Li2CdSi (P-6m2)

Li2CdSi was built from Li2CdSn (P-6m2; itself made from SnCu by substitution) by replacing Sn by Si.

We optimised the atoms and lattice with plane-wave r2SCAN in VASP, keeping the symmetry. For comparison we relaxed it with PBEsol (GPAW).

Computing times, on virtual CPUs of a shared Intel Xeon server
Method | k-points | One run
r2SCAN (VASP) | 10×10×8 | not given
r2SCAN (GPAW) | 10×10×8 | 96 s on 2 CPUs
PBEsol (GPAW) | 10×10×8 | 34 s on 2 CPUs
SCAN (VASP) | 10×10×8 | not given
One run is the wall time to compute the 4-atom cell from scratch, at fixed geometry with those k-points, plus any analysis of its bands, orbitals and charges, which differs between methods.

A machine-learned potential finds that this structure, once disturbed, distorts and gains at least 475 meV per atom. The Fermi velocity is from interpolated bands, which at times puts it 10 to 20% too low. The density of states is a broadened average over interpolated bands, and can be 20% or more from the value at the Fermi level itself.

The crystal is hexagonal (P-6m2). Its primitive cell in extended XYZ format, in Å:
4
Lattice="4.2017 0 0 -2.1009 3.6388 0 0 0 4.7629" pbc="T T T"
Li 2.101 1.213 3.655
Li 2.101 1.213 1.108
Cd 0 2.426 2.381
Si 0 0 0

Formation energy (eV/atom): r2SCAN gives 0.310, PBEsol gives 0.287
Volume per atom (Å³): r2SCAN gives 18.21, PBEsol gives 17.72
Density of states at E_F (states/eV per atom): r2SCAN gives 0.46, PBEsol gives 0.47
Mean Fermi velocity (10⁵ m/s): r2SCAN gives 8.1, PBEsol gives 8.0

It has no band gap in r2SCAN. The machine-learned potential PET-OMat-S has no result, as its cell changes shape by over a third as it relaxes.

In r2SCAN it is unstable against its elements.